Relaxed structures: V4Fe5Ga

Films of V4Fe5Ga with (110) faces were cut to different thicknesses. Each has the bulk's composition, and bare surfaces. The in-plane lattice was held at the bulk's, and all atoms relaxed.

The (110) surface of V4Fe5Ga (P4/mmm), 4.0 Å film, spin-polarized, relaxed in PBEsol (doubtful):
20
Lattice="14.1436 0 0 0 4.0165 0 0 0 15.0081" pbc="T T F"
Ga 7.072 2.008 6.076
V 1.46 2.008 6.507
V 4.389 2.008 6.464
V 9.755 2.008 6.464
V 12.683 2.008 6.507
Fe 0 0 6.716
Fe 2.88 0 6.709
Fe 5.695 0 6.713
Fe 8.448 0 6.713
Fe 11.263 0 6.709
Fe 0 2.008 8.292
Fe 2.88 2.008 8.299
Fe 5.695 2.008 8.295
Fe 8.448 2.008 8.295
Fe 11.263 2.008 8.299
V 1.46 0 8.501
V 4.389 0 8.544
V 9.755 0 8.544
V 12.683 0 8.501
Ga 7.072 0 8.932

The (110) surface of V4Fe5Ga (P4/mmm), 6.0 Å film, spin-polarized, relaxed in PBEsol:
30
Lattice="14.1436 0 0 0 4.0165 0 0 0 17.0163" pbc="T T F"
Ga 7.072 2.008 6.166
V 1.458 2.008 6.475
V 4.354 2.008 6.464
V 9.79 2.008 6.464
V 12.686 2.008 6.475
Fe 5.588 0 6.635
Fe 8.556 0 6.635
Fe 0 0 6.69
Fe 2.811 0 6.676
Fe 11.332 0 6.676
V 1.427 0 8.508
V 4.294 0 8.508
Ga 7.072 0 8.508
V 9.85 0 8.508
V 12.716 0 8.508
Fe 0 2.008 8.508
Fe 2.766 2.008 8.508
Fe 5.51 2.008 8.508
Fe 8.633 2.008 8.508
Fe 11.378 2.008 8.508
Fe 0 0 10.326
Fe 2.811 0 10.341
Fe 11.332 0 10.341
Fe 5.588 0 10.381
Fe 8.556 0 10.381
V 1.458 2.008 10.542
V 12.686 2.008 10.542
V 4.354 2.008 10.552
V 9.79 2.008 10.552
Ga 7.072 2.008 10.85

The (110) surface of V4Fe5Ga (P4/mmm), 8.0 Å film, spin-polarized, relaxed in PBEsol:
40
Lattice="14.1436 0 0 0 4.0165 0 0 0 19.0244" pbc="T T F"
Ga 7.072 2.008 6.167
V 1.451 2.008 6.446
V 4.347 2.008 6.441
V 9.797 2.008 6.441
V 12.692 2.008 6.446
Fe 0 0 6.73
Fe 2.786 0 6.698
Fe 5.571 0 6.651
Fe 8.573 0 6.651
Fe 11.358 0 6.698
V 1.438 0 8.481
V 4.306 0 8.467
Ga 7.072 0 8.538
V 9.838 0 8.467
V 12.705 0 8.481
Fe 0 2.008 8.496
Fe 2.786 2.008 8.491
Fe 5.525 2.008 8.478
Fe 8.619 2.008 8.478
Fe 11.358 2.008 8.491
Fe 0 0 10.529
Fe 2.786 0 10.533
Fe 5.525 0 10.546
Fe 8.619 0 10.546
Fe 11.358 0 10.533
V 1.438 2.008 10.543
Ga 7.072 2.008 10.487
V 12.705 2.008 10.543
V 4.306 2.008 10.557
V 9.838 2.008 10.557
Fe 0 2.008 12.295
Fe 2.786 2.008 12.326
Fe 11.358 2.008 12.326
Fe 5.571 2.008 12.373
Fe 8.573 2.008 12.373
V 1.451 0 12.578
V 4.347 0 12.583
V 9.797 0 12.583
V 12.692 0 12.578
Ga 7.072 0 12.857
